Relaxed structures from a DFT study of Ni on Ba's site in BaTiO3 (P4mm)

They can include metastable forms and reference structures, such as a clean host or a free molecule. Learned potentials proposed many of the starting structures, and made any amorphous part.

A periodic cell (Ba11NiO36Ti12), relaxed in r2SCAN:
60
Lattice="-3.972 -7.944 -4.1134 3.972 -7.944 4.1134 -7.944 3.972 4.1134" pbc="T T T"
Ti -5.901 -6.016 -2.184
O -1.962 -11.943 -1.976
O -3.96 -9.964 -1.967
O -5.984 -7.933 -1.966
O -1.941 -7.944 -1.965
O -7.968 -5.934 -1.98
O -3.96 -5.916 -1.971
O -1.951 -3.936 -1.992
Ba -0.019 -11.95 -0.011
Ba -3.985 -7.949 -0.042
Ba -7.989 -3.984 -0.01
Ba -3.982 -3.985 -0.017
Ba -0.017 -3.95 -0.016
O -2.041 -13.849 0.142
O -1.992 -9.926 0.147
O -9.887 -6.014 0.139
O -5.973 -5.976 0.132
O -1.976 -5.971 0.117
O -5.965 -1.97 0.118
O -2.022 -2.023 0.109
O -5.975 -9.948 0.191
Ti -2.015 -5.981 1.945
Ti -10.004 -5.899 1.927
Ti -9.978 -2.046 1.933
Ti -1.958 -1.942 1.894
Ti -1.995 -9.956 1.979
Ti -5.937 -9.896 2.024
Ti -6.029 -5.961 1.961
Ti -6 -1.982 1.954
O -1.972 -11.888 2.142
O -3.989 -9.951 2.131
O 0.026 -9.897 2.117
O -5.984 -7.964 2.138
O -1.987 -7.937 2.13
O -7.921 -5.961 2.135
O -3.952 -5.982 2.092
O 0.035 -5.995 2.121
O -5.964 -3.972 2.086
O -1.958 -3.978 2.101
O -7.917 -1.987 2.124
O -3.963 -1.963 2.091
O -5.985 0.021 2.126
O 2.116 -7.941 2.245
O -6.074 -11.917 2.258
O -7.936 -10.055 2.258
Ba -3.971 -3.96 3.875
Ba -3.969 -7.922 4.108
Ba 0.033 -7.94 4.101
Ba -7.938 -3.973 4.105
Ba -0.02 -3.969 4.107
Ba -3.98 -0.027 4.11
O -5.903 -9.877 4.255
O -5.932 -5.935 4.261
O -1.997 -5.932 4.28
O -5.932 -2.005 4.269
Ti -5.986 -5.999 6.117
Ti -1.936 -5.987 6.124
Ti -6.002 -1.94 6.119
O -3.965 -5.837 6.35
Ni -3.97 -3.975 6.652

A periodic cell (Ba11NiO36Ti12, atomic moments summing to 1.9 μB), relaxed in r2SCAN:
60
Lattice="-3.972 -7.944 -4.1134 3.972 -7.944 4.1134 -7.944 3.972 4.1134" pbc="T T T"
Ti -5.899 -6.021 -2.187
O -1.953 -11.946 -1.993
O -3.955 -9.964 -1.979
O -5.969 -7.934 -1.968
O -1.953 -7.942 -1.974
O -7.953 -5.959 -1.989
O -3.96 -5.919 -1.98
O -1.954 -3.934 -2
Ba -3.978 -7.951 -0.032
Ba -7.963 -3.986 -0.014
Ba -3.984 -3.982 -0.012
O -2.017 -13.873 0.13
O -1.99 -9.927 0.138
O -9.902 -5.991 0.127
O -5.961 -5.975 0.139
O -1.984 -5.963 0.117
O -5.961 -1.973 0.125
O -2.011 -2.008 0.108
O -5.957 -9.943 0.174
Ti -2.023 -5.972 1.949
Ti -10.004 -5.903 1.925
Ti -9.973 -2.041 1.929
Ti -1.97 -1.952 1.906
Ti -1.994 -9.957 1.971
Ti -5.913 -9.911 2.005
Ti -6.02 -5.959 1.97
Ti -5.993 -1.986 1.964
O -1.98 -11.892 2.128
O -3.977 -9.931 2.132
O 0.012 -9.922 2.111
O -5.988 -7.969 2.136
O -1.978 -7.932 2.127
O -7.921 -5.956 2.122
O -3.953 -5.974 2.111
O 0.022 -5.964 2.114
O -5.95 -3.968 2.105
O -1.973 -3.967 2.108
O -7.924 -1.991 2.115
O -3.96 -1.963 2.104
O -5.99 0.027 2.128
O -5.986 -11.915 2.232
O 2.023 -7.942 2.219
Ba -3.968 -3.96 3.957
Ba -7.965 -7.982 4.081
Ba -3.97 -7.92 4.115
Ba 0.018 -7.948 4.098
Ba -7.951 -3.973 4.102
Ba -0.006 -3.969 4.1
Ba -7.966 0.026 4.078
Ba -3.979 -0.028 4.11
O -5.923 -9.897 4.243
O -5.951 -5.938 4.247
O -5.949 -2.003 4.25
O -1.983 -5.935 4.266
Ti -6.01 -5.989 6.097
Ti -1.915 -5.978 6.109
Ti -6.024 -1.954 6.097
O -3.97 -5.792 6.303
O -3.963 -2.154 6.313
Ni -3.977 -3.976 6.975

A periodic cell (Ba11NiO36Ti12, charge +2, atomic moments summing to 1.8 μB), relaxed in r2SCAN:
60
Lattice="-3.972 -7.944 -4.1134 3.972 -7.944 4.1134 -7.944 3.972 4.1134" pbc="T T T"
Ti -5.861 -6.021 -2.206
O -1.949 -11.943 -1.985
O -3.965 -9.963 -1.99
O -5.978 -7.936 -1.99
O -1.946 -7.947 -2
O -7.966 -5.92 -1.988
O -3.954 -5.917 -2.001
O -1.938 -3.938 -1.997
Ba -3.974 -7.947 -0.064
Ba -0.021 -11.924 -0.006
Ba -7.946 -3.983 -0.004
Ba -3.997 -3.991 -0.008
Ba -0.018 -3.967 -0.004
O -2.034 -13.854 0.114
O -1.996 -9.922 0.139
O -9.889 -6.01 0.113
O -5.97 -5.984 0.12
O -1.982 -5.976 0.104
O -5.968 -1.967 0.11
O -2.023 -2.019 0.076
O -5.992 -9.96 0.226
Ti -2.047 -5.988 1.924
Ti -10.007 -5.886 1.905
Ti -6.029 -5.944 1.937
Ti -9.956 -2.066 1.907
Ti -5.989 -2.011 1.931
Ti -1.955 -1.946 1.868
Ti -1.992 -9.955 1.963
Ti 1.897 -10.033 2.016
Ti -5.868 -9.834 2.041
Ti 1.879 -5.856 2.025
O -1.966 -11.885 2.119
O -3.996 -9.963 2.131
O 0.026 -9.884 2.112
O -6.004 -7.964 2.142
O -1.991 -7.939 2.129
O -7.924 -5.963 2.12
O -3.968 -5.986 2.088
O 0.023 -6.007 2.123
O -5.965 -3.973 2.08
O -1.96 -3.981 2.082
O -7.921 -1.987 2.12
O -3.972 -1.958 2.083
O -6.001 0.023 2.13
O -6.167 -11.913 2.318
O -7.942 -10.145 2.311
O 2.209 -7.94 2.313
Ba -3.954 -3.955 3.859
Ba -3.955 -7.913 4.108
Ba 0.011 -7.948 4.119
Ba -7.947 -3.979 4.083
Ba -0.032 -3.957 4.098
Ba -3.966 -0.036 4.094
O -5.902 -9.878 4.227
O -5.911 -5.907 4.302
O -2.023 -5.911 4.323
O -5.92 -2.032 4.31
Ti -1.871 -6.046 6.147
O -3.971 -5.735 6.415
Ni -3.971 -3.971 6.75

A periodic cell (Ba11NiO36Ti12, charge -2), relaxed in r2SCAN:
60
Lattice="-3.972 -7.944 -4.1134 3.972 -7.944 4.1134 -7.944 3.972 4.1134" pbc="T T T"
Ti -5.958 -6.014 -2.177
O -1.962 -11.914 -1.981
O -3.967 -9.978 -1.969
O -1.966 -7.947 -1.957
O -7.886 -6.047 -1.971
O -3.96 -5.921 -1.96
O -1.971 -3.967 -1.985
O -5.945 -7.965 -1.939
Ba -0.023 -11.947 0.003
Ba -3.985 -7.962 -0.011
Ba -0.01 -7.945 -0.005
Ba -3.98 -3.981 -0.008
Ba -0.021 -3.952 -0.016
O -2.03 -13.889 0.122
O -1.988 -9.922 0.144
O -9.887 -5.995 0.12
O -1.99 -5.965 0.132
Ba -7.908 -3.984 0.058
O -5.956 -1.974 0.14
O -2.03 -1.992 0.106
O -5.971 -9.966 0.2
O -5.954 -5.976 0.157
Ti -9.985 -5.924 1.938
Ti -9.998 -2.028 1.942
Ti -1.956 -1.934 1.912
Ti -2.005 -9.945 1.993
Ti -5.993 -5.999 2.004
Ti -1.984 -5.958 1.972
Ti -5.987 -1.953 1.997
O -2.007 -11.919 2.133
Ti -5.952 -9.974 2.063
O -0.015 -9.964 2.137
O -1.947 -7.912 2.147
O 1.821 -7.933 2.07
O -3.968 -5.978 2.128
O -7.939 -5.948 2.131
O -0.022 -5.91 2.135
O -5.955 -3.964 2.125
O -1.998 -3.959 2.107
O -7.932 -1.997 2.124
O -3.966 -1.957 2.116
O -5.99 -0.004 2.141
O -5.626 -11.91 2.209
O -3.919 -9.846 2.152
O -5.994 -7.93 2.158
Ba -4.002 -3.957 3.95
Ba -3.973 -7.914 4.135
Ba 0 -7.933 4.111
Ba 0 -3.967 4.098
Ba -3.971 -0.037 4.132
O -5.92 -9.897 4.236
O -5.961 -5.959 4.249
O -2.007 -5.907 4.296
O -5.962 -1.973 4.251
Ti -5.97 -5.932 6.131
Ti -5.963 -2.017 6.13
Ti -1.974 -5.919 6.168
O -4.028 -5.867 6.306
O -4.026 -2.093 6.303
Ni -3.438 -3.994 6.72

A periodic cell (Ba11NiO36Ti12, charge -2, atomic moments summing to 1.9 μB), relaxed in r2SCAN:
60
Lattice="-3.972 -7.944 -4.1134 3.972 -7.944 4.1134 -7.944 3.972 4.1134" pbc="T T T"
Ti -5.924 -5.999 -2.176
O -1.99 -11.922 -1.987
O -3.966 -9.956 -1.962
O -5.98 -7.945 -1.961
O -1.948 -7.945 -1.962
O -7.955 -5.967 -1.983
O -3.961 -5.932 -1.963
O -1.983 -3.956 -1.995
Ba -0.018 -11.939 0
Ba -3.978 -7.954 -0.035
Ba -7.971 -3.985 -0.002
Ba -3.976 -3.981 -0.019
Ba -0.014 -3.958 -0.011
O -2.032 -13.857 0.118
O -1.99 -9.926 0.141
O -9.891 -6.002 0.118
O -5.966 -5.972 0.129
O -1.979 -5.968 0.119
O -5.963 -1.975 0.113
O -2.015 -2.016 0.095
O -5.971 -9.943 0.177
Ti -9.985 -5.919 1.935
Ti -9.985 -2.039 1.936
Ti -1.939 -1.932 1.907
Ti -5.957 -9.934 2.036
Ti -1.993 -9.942 1.992
Ti -5.995 -5.979 1.973
Ti -1.982 -5.967 1.963
Ti -5.981 -1.974 1.968
O -1.987 -11.907 2.135
O -3.981 -9.923 2.138
O 0.012 -9.922 2.127
O -5.966 -7.942 2.138
O -1.985 -7.934 2.134
O -7.932 -5.966 2.135
O -3.974 -5.972 2.105
O 0.009 -5.97 2.126
O -5.97 -3.969 2.097
O -1.973 -3.974 2.103
O -7.925 -1.984 2.126
O -3.979 -1.973 2.099
O -5.968 0.004 2.126
O -5.948 -11.915 2.196
O -7.943 -9.927 2.192
O 2.001 -7.938 2.181
Ba -3.973 -3.962 3.906
Ba -3.972 -7.924 4.12
Ba 0.031 -7.94 4.113
Ba -7.935 -3.978 4.111
Ba -0.014 -3.965 4.115
Ba -3.973 -0.024 4.112
O -5.916 -9.889 4.232
O -5.944 -5.941 4.255
O -1.995 -5.937 4.268
O -5.945 -1.996 4.261
Ti -5.965 -5.972 6.133
Ti -1.965 -5.958 6.139
Ti -5.97 -1.973 6.138
O -3.967 -5.956 6.297
Ni -3.953 -3.972 6.716

A periodic cell (Ba11NiO36Ti12, charge -1, atomic moments summing to 1 μB), relaxed in r2SCAN:
60
Lattice="-3.972 -7.944 -4.1134 3.972 -7.944 4.1134 -7.944 3.972 4.1134" pbc="T T T"
Ti -5.936 -6.009 -2.175
O -1.979 -11.922 -1.976
O -3.958 -9.958 -1.958
O -5.963 -7.944 -1.953
O -1.939 -7.946 -1.954
O -7.922 -5.966 -1.976
O -3.954 -5.928 -1.957
O -1.972 -3.957 -1.986
Ba -0.021 -11.934 0.008
Ba -3.974 -7.957 -0.013
Ba -7.965 -3.987 0.005
Ba -3.975 -3.981 -0.009
Ba -0.01 -3.964 -0.01
O -2.024 -13.86 0.137
O -9.888 -6.002 0.134
O -5.956 -5.976 0.146
O -1.971 -5.97 0.127
O -5.953 -1.975 0.127
O -2.002 -2.015 0.109
O -5.962 -9.944 0.204
O -1.984 -9.923 0.153
Ti -9.993 -5.914 1.938
Ti -9.994 -2.041 1.94
Ti -1.95 -1.935 1.905
Ti -5.975 -9.943 2.048
Ti -2.007 -9.946 1.992
Ti -6.003 -5.984 1.981
Ti -1.991 -5.97 1.959
Ti -5.99 -1.975 1.971
O -1.972 -11.899 2.145
O -3.954 -9.919 2.147
O 0.026 -9.917 2.133
O -1.964 -7.928 2.145
O -7.921 -5.965 2.134
O -3.946 -5.969 2.112
O 0.022 -5.971 2.132
O -5.954 -3.966 2.11
O -1.955 -3.974 2.113
O -7.91 -1.985 2.124
O -3.944 -1.975 2.103
O -5.945 0.003 2.141
O -5.917 -11.917 2.217
O -7.934 -9.927 2.203
O -5.95 -7.939 2.154
O 2.028 -7.938 2.197
Ba -3.967 -3.962 3.92
Ba -3.964 -7.922 4.122
Ba 0.026 -7.941 4.114
Ba -7.935 -3.978 4.118
Ba -0.012 -3.964 4.12
Ba -3.972 -0.028 4.113
O -5.914 -9.89 4.247
O -5.935 -5.94 4.267
O -1.984 -5.932 4.29
O -5.935 -1.998 4.275
Ti -5.967 -5.972 6.133
Ti -1.98 -5.959 6.145
Ti -5.973 -1.972 6.137
O -3.952 -5.952 6.303
Ni -3.915 -3.969 6.728

A periodic cell (Ba11NiO36Ti12, charge +1, atomic moments summing to 1 μB), relaxed in r2SCAN:
60
Lattice="-3.972 -7.944 -4.1134 3.972 -7.944 4.1134 -7.944 3.972 4.1134" pbc="T T T"
Ti -5.886 -6.015 -2.194
O -1.952 -11.94 -1.985
O -3.959 -9.96 -1.981
O -5.982 -7.927 -1.981
O -1.942 -7.942 -1.981
O -7.979 -5.917 -1.985
O -3.956 -5.919 -1.987
O -1.943 -3.94 -1.998
Ba -3.98 -7.951 -0.052
Ba -0.023 -11.934 0
Ba -7.976 -3.986 -0.017
Ba -3.988 -3.988 -0.019
Ba -0.023 -3.965 -0.006
O -2.041 -13.848 0.135
O -1.993 -9.924 0.144
O -9.888 -6.01 0.133
O -5.972 -5.977 0.128
O -1.978 -5.975 0.111
O -5.966 -1.971 0.115
O -2.024 -2.022 0.098
O -5.986 -9.948 0.2
Ti -2.027 -5.982 1.936
Ti -10.01 -5.888 1.919
Ti -9.97 -2.057 1.92
Ti -5.999 -2.001 1.944
Ti -1.964 -1.944 1.884
Ti -1.993 -9.955 1.971
Ti -5.914 -9.848 2.021
Ti -6.033 -5.945 1.951
Ti 1.923 -5.868 2.006
O -1.968 -11.88 2.133
O -4.001 -9.965 2.131
O 0.037 -9.885 2.113
O -5.996 -7.963 2.136
O -1.992 -7.939 2.131
O -7.918 -5.961 2.13
O -3.955 -5.982 2.09
O 0.043 -6.01 2.122
O -5.961 -3.97 2.084
O -1.959 -3.979 2.096
O -7.914 -1.99 2.123
O -3.964 -1.966 2.088
O -5.992 0.023 2.12
O -7.937 -10.071 2.303
Ba -3.964 -3.959 3.87
Ba -3.965 -7.928 4.102
Ba 0.033 -7.948 4.099
Ba -7.941 -3.977 4.105
Ba -0.027 -3.962 4.103
Ba -3.972 -0.022 4.087
O -5.902 -9.882 4.244
O -5.92 -5.93 4.272
O -2.009 -5.929 4.289
O -5.922 -2.01 4.281
Ti -6.004 -6.047 6.113
Ti -1.916 -6.035 6.123
O -3.968 -5.816 6.399
O -5.73 -3.969 6.379
O -2.204 -3.972 6.385
Ni -3.974 -3.974 6.774

A periodic cell (Ba25NiO78Ti26), relaxed in r2SCAN:
130
Lattice="11.9159 3.972 0 0 11.9159 -4.1134 3.972 0 12.3402" pbc="T T T"
Ti 5.918 9.934 -2.152
Ti 1.91 10 -2.201
Ti 9.916 9.987 -2.155
Ti 9.963 13.971 -2.21
O 1.987 7.916 -1.998
O 5.971 7.921 -2.001
O 3.997 9.921 -1.997
O 7.97 9.908 -2.007
O 11.926 9.913 -1.998
O 2.019 11.914 -1.977
O 5.976 11.907 -2.005
O 9.942 11.892 -2.002
O 7.949 13.902 -2.002
O 11.916 13.866 -1.979
Ba 3.983 3.978 -0.007
Ba 7.98 3.975 -0.013
Ba 3.966 7.945 -0.029
Ba 7.95 7.947 -0.027
Ba 11.917 7.91 -0.015
Ba 3.977 11.917 -0.047
Ba 7.96 11.925 -0.037
Ba 11.91 11.91 -0.018
O 2.037 2.032 0.123
O 5.965 1.987 0.109
O 1.987 5.954 0.112
O 5.967 5.962 0.11
O 9.89 6.005 0.122
O 1.975 9.927 0.107
O 5.975 9.925 0.098
O 9.936 9.927 0.116
O 9.938 13.909 0.135
Ti 1.94 1.936 1.91
Ti 9.992 5.908 1.906
Ti 1.973 9.898 1.93
Ti 5.98 9.908 1.93
Ti 5.958 1.986 1.954
Ti 2 5.92 1.952
Ti 5.996 5.948 1.951
Ti 9.946 9.896 1.954
Ti 9.935 13.886 1.958
O 3.993 1.982 2.112
O 1.989 3.993 2.115
O 5.961 3.981 2.106
O 9.905 3.978 2.133
O 3.973 5.972 2.109
O 7.936 5.964 2.116
O 11.922 5.994 2.134
O 1.983 7.961 2.11
O 5.969 7.956 2.108
O 9.935 7.964 2.121
O 3.981 9.926 2.074
O 7.943 9.933 2.112
O 11.918 9.944 2.115
O 5.976 11.925 2.077
O 9.926 11.93 2.119
O 11.922 13.909 2.12
Ba 3.976 11.912 3.861
Ba 3.969 3.96 4.066
Ba 7.954 3.972 4.082
Ba 11.91 3.972 4.071
Ba 3.977 7.943 4.069
Ba 7.962 7.931 4.083
Ba 11.918 7.945 4.087
Ba 7.948 11.912 4.077
Ba 11.923 11.909 4.081
O 1.977 1.992 4.231
O 5.973 1.996 4.221
O 5.958 5.962 4.243
O 9.934 9.936 4.249
O 13.909 9.936 4.246
O 9.934 13.9 4.25
O 9.938 5.958 4.256
O 5.944 9.95 4.258
O 13.929 13.923 4.264
Ti 5.975 1.985 6.05
Ti 13.886 5.95 6.05
Ti 5.958 5.934 6.077
Ti 9.93 5.946 6.08
Ti 6.004 9.894 6.103
Ti 9.964 9.929 6.088
Ti 13.924 9.901 6.082
Ti 9.929 13.9 6.089
Ti 13.877 13.866 6.106
O 3.979 2.007 6.195
O 7.941 2.004 6.232
O 5.963 3.982 6.226
O 9.935 3.986 6.242
O 13.89 3.983 6.194
O 3.976 5.958 6.234
O 7.937 5.974 6.234
O 11.922 5.975 6.237
O 5.929 7.97 6.226
O 9.927 7.964 6.238
O 13.903 7.957 6.232
O 11.923 9.948 6.23
O 7.925 9.97 6.225
O 9.946 11.926 6.238
O 13.938 11.941 6.228
O 11.941 13.93 6.222
O 3.978 10.042 6.345
O 5.844 11.908 6.349
Ni 3.978 11.906 6.621
Ba 3.973 3.971 8.202
Ba 7.943 3.973 8.205
Ba 11.922 3.97 8.195
Ba 7.948 7.942 8.211
Ba 11.914 7.95 8.214
Ba 3.973 7.987 8.21
Ba 7.91 11.916 8.216
Ba 11.906 11.91 8.221
O 5.956 5.954 8.348
O 9.929 9.927 8.342
O 13.912 9.929 8.339
O 13.856 13.856 8.344
O 5.941 1.96 8.373
O 13.929 5.931 8.368
O 9.936 5.95 8.356
O 6.006 9.883 8.355
Ti 5.987 2.031 10.221
Ti 5.924 6.021 10.192
Ti 9.896 5.954 10.197
Ti 13.867 6 10.217
O 7.931 1.948 10.338
O 5.931 3.928 10.34
O 7.951 5.934 10.338
O 11.945 5.911 10.334
O 13.945 7.902 10.335
O 9.924 3.956 10.351
O 3.979 1.855 10.46
O 14.027 3.965 10.464

A periodic cell (Ba25NiO78Ti26, charge +2, atomic moments summing to 1.8 μB), relaxed in r2SCAN:
130
Lattice="11.9159 3.972 0 0 11.9159 -4.1134 3.972 0 12.3402" pbc="T T T"
Ti 1.93 9.991 -2.197
Ti 9.978 13.961 -2.2
Ti 5.933 9.916 -2.146
Ti 9.927 9.984 -2.145
O 1.99 7.92 -1.993
O 5.973 7.924 -1.991
O 3.998 9.927 -1.992
O 7.972 9.909 -1.997
O 11.928 9.92 -1.99
O 2.02 11.919 -1.979
O 5.975 11.916 -1.995
O 9.942 11.898 -1.994
O 7.949 13.911 -1.992
O 11.922 13.874 -1.979
Ba 3.989 3.979 0.005
Ba 7.975 3.971 0.008
Ba 3.966 7.95 -0.026
Ba 11.923 7.915 -0.006
Ba 7.945 7.954 -0.013
Ba 3.976 11.916 -0.036
Ba 7.966 11.925 -0.029
Ba 11.912 11.914 -0.011
O 2.038 2.034 0.124
O 5.967 1.986 0.119
O 1.992 5.952 0.122
O 5.969 5.963 0.124
O 9.896 6.007 0.125
O 1.979 9.926 0.126
O 5.974 9.926 0.115
O 9.94 9.922 0.125
O 9.943 13.909 0.15
Ti 1.951 1.938 1.912
Ti 9.992 5.914 1.911
Ti 1.973 9.913 1.942
Ti 5.973 9.921 1.941
Ti 5.97 1.977 1.959
Ti 1.996 5.935 1.958
Ti 5.99 5.959 1.961
Ti 9.94 9.909 1.959
Ti 9.935 13.898 1.969
O 3.989 1.991 2.12
O 1.994 3.989 2.126
O 5.964 3.982 2.12
O 9.909 3.978 2.135
O 3.978 5.966 2.123
O 7.94 5.961 2.125
O 11.923 5.995 2.133
O 1.991 7.948 2.127
O 5.971 7.948 2.126
O 9.938 7.954 2.129
O 3.987 9.916 2.098
O 7.949 9.921 2.124
O 11.924 9.927 2.122
O 5.979 11.913 2.096
O 9.934 11.914 2.13
O 11.929 13.897 2.135
Ba 3.98 11.91 3.903
Ba 3.973 3.957 4.091
Ba 7.958 3.974 4.103
Ba 11.915 3.974 4.079
Ba 3.982 7.941 4.093
Ba 7.973 7.928 4.099
Ba 11.921 7.941 4.107
Ba 7.964 11.905 4.085
Ba 11.924 11.902 4.094
O 5.974 1.992 4.237
O 1.98 1.988 4.251
O 5.96 5.962 4.262
O 9.942 5.956 4.271
O 9.942 9.933 4.263
O 13.916 9.934 4.266
O 5.945 9.959 4.286
O 9.938 13.899 4.268
O 13.934 13.932 4.296
Ti 5.973 1.983 6.059
Ti 5.965 5.921 6.091
Ti 13.89 5.946 6.065
Ti 9.937 5.951 6.092
Ti 6.06 9.875 6.119
Ti 9.994 9.929 6.096
Ti 13.94 9.887 6.095
Ti 13.834 13.846 6.126
Ti 9.937 13.895 6.098
O 3.986 1.995 6.218
O 7.947 1.989 6.246
O 5.967 3.976 6.242
O 13.899 3.972 6.216
O 7.939 5.976 6.246
O 5.918 7.982 6.243
O 9.933 7.964 6.25
O 13.909 7.954 6.247
O 7.931 9.976 6.238
O 11.93 9.951 6.246
O 9.953 11.931 6.25
O 13.96 11.958 6.244
O 11.943 13.94 6.237
O 9.939 3.976 6.253
O 3.979 5.956 6.251
O 11.928 5.968 6.252
O 3.98 10.145 6.37
O 5.829 11.909 6.418
Ni 3.982 11.91 6.755
Ba 3.977 3.965 8.217
Ba 7.95 3.976 8.208
Ba 11.916 3.972 8.201
Ba 7.959 7.933 8.229
Ba 11.916 7.943 8.22
Ba 3.977 7.979 8.224
Ba 7.929 11.912 8.236
Ba 11.911 11.905 8.239
O 5.944 1.946 8.401
O 9.937 5.947 8.373
O 13.936 5.919 8.4
O 5.958 5.953 8.362
O 6.007 9.879 8.357
O 9.936 9.924 8.354
O 13.915 9.927 8.355
O 13.866 13.854 8.352
Ti 6.042 2.041 10.236
Ti 9.879 5.943 10.206
Ti 5.926 6.02 10.199
Ti 13.819 6.01 10.235
O 7.935 1.941 10.35
O 7.95 5.931 10.35
O 11.945 5.904 10.35
O 13.959 7.894 10.349
O 5.917 3.917 10.351
O 9.924 3.956 10.362
O 3.984 1.759 10.484
O 14.049 3.967 10.534

A periodic cell (Ba25NiO78Ti26, charge -1, atomic moments summing to 1 μB), relaxed in r2SCAN:
130
Lattice="11.9159 3.972 0 0 11.9159 -4.1134 3.972 0 12.3402" pbc="T T T"
Ti 5.929 9.927 -2.159
Ti 9.92 9.944 -2.156
Ti 1.918 9.973 -2.216
Ti 9.958 13.947 -2.214
O 1.978 7.934 -2.013
O 5.956 7.937 -2.002
O 3.979 9.929 -2.012
O 7.946 9.924 -2.007
O 11.913 9.92 -2.004
O 2.01 11.915 -1.988
O 5.958 11.913 -2.006
O 9.931 11.906 -2.013
O 7.941 13.905 -2.014
O 11.912 13.869 -1.988
Ba 3.969 3.977 -0.016
Ba 7.964 3.972 -0.022
Ba 7.936 7.946 -0.026
Ba 11.907 7.92 -0.025
Ba 3.952 7.951 -0.038
Ba 3.961 11.915 -0.045
Ba 7.953 11.926 -0.044
Ba 11.903 11.909 -0.028
O 2.012 2.018 0.092
O 5.955 1.985 0.104
O 1.978 5.961 0.113
O 5.954 5.963 0.113
O 9.889 5.992 0.098
O 1.968 9.928 0.121
O 5.958 9.928 0.107
O 9.923 9.93 0.117
O 9.928 13.906 0.139
Ti 1.922 1.934 1.897
Ti 5.945 1.983 1.947
Ti 9.962 5.91 1.9
Ti 1.963 9.916 1.947
Ti 5.96 9.921 1.943
Ti 1.978 5.937 1.956
Ti 5.964 5.955 1.954
Ti 9.927 9.914 1.959
Ti 9.923 13.898 1.967
O 3.978 1.984 2.1
O 1.978 3.984 2.102
O 5.952 3.978 2.107
O 9.895 3.973 2.128
O 3.968 5.967 2.11
O 7.936 5.959 2.106
O 11.914 5.992 2.127
O 1.978 7.952 2.118
O 5.956 7.951 2.113
O 9.927 7.954 2.108
O 3.971 9.922 2.093
O 7.935 9.929 2.112
O 11.91 9.936 2.115
O 5.963 11.918 2.094
O 9.919 11.919 2.124
O 11.912 13.901 2.124
Ba 3.963 11.913 3.918
Ba 3.954 3.964 4.07
Ba 7.943 3.974 4.081
Ba 11.902 3.969 4.061
Ba 7.941 7.938 4.082
Ba 11.904 7.947 4.087
Ba 3.966 7.95 4.087
Ba 7.925 11.913 4.091
Ba 11.912 11.917 4.098
O 1.968 1.988 4.235
O 5.96 1.991 4.221
O 5.95 5.956 4.232
O 9.928 5.954 4.25
O 9.921 9.929 4.237
O 13.898 9.929 4.235
O 9.922 13.9 4.243
O 5.939 9.94 4.253
O 13.911 13.913 4.26
Ti 5.958 1.995 6.057
Ti 5.944 5.956 6.075
Ti 9.918 5.95 6.079
Ti 13.877 5.962 6.061
Ti 5.948 9.923 6.109
Ti 9.919 9.926 6.081
Ti 13.894 9.927 6.079
Ti 9.915 13.896 6.085
Ti 13.887 13.896 6.115
O 3.969 1.995 6.205
O 7.933 1.99 6.23
O 5.953 3.967 6.228
O 9.928 3.972 6.242
O 13.884 3.974 6.213
O 3.968 5.952 6.226
O 7.936 5.953 6.229
O 11.913 5.959 6.236
O 5.951 7.937 6.226
O 9.925 7.942 6.232
O 13.894 7.943 6.23
O 7.943 9.925 6.225
O 11.914 9.927 6.228
O 9.924 11.912 6.229
O 13.901 11.913 6.227
O 11.918 13.902 6.228
O 3.971 9.927 6.273
O 5.958 11.911 6.275
Ni 3.982 11.909 6.732
Ba 3.964 3.961 8.206
Ba 7.928 3.963 8.211
Ba 11.918 3.967 8.21
Ba 7.94 7.932 8.211
Ba 11.914 7.937 8.212
Ba 3.962 7.963 8.203
Ba 7.912 11.912 8.207
Ba 11.899 11.903 8.213
O 5.949 5.951 8.34
O 5.985 9.891 8.32
O 9.923 9.922 8.338
O 13.9 9.922 8.338
O 13.863 13.866 8.322
O 5.937 1.969 8.369
O 9.927 5.949 8.354
O 13.911 5.941 8.373
Ti 5.944 1.988 10.228
Ti 5.94 5.971 10.185
Ti 9.917 5.95 10.195
Ti 13.887 5.96 10.227
O 7.946 1.983 10.34
O 5.952 3.967 10.34
O 9.928 3.969 10.345
O 11.915 5.95 10.34
O 7.943 5.953 10.337
O 13.901 7.935 10.339
O 3.97 1.977 10.389
O 13.91 3.969 10.391
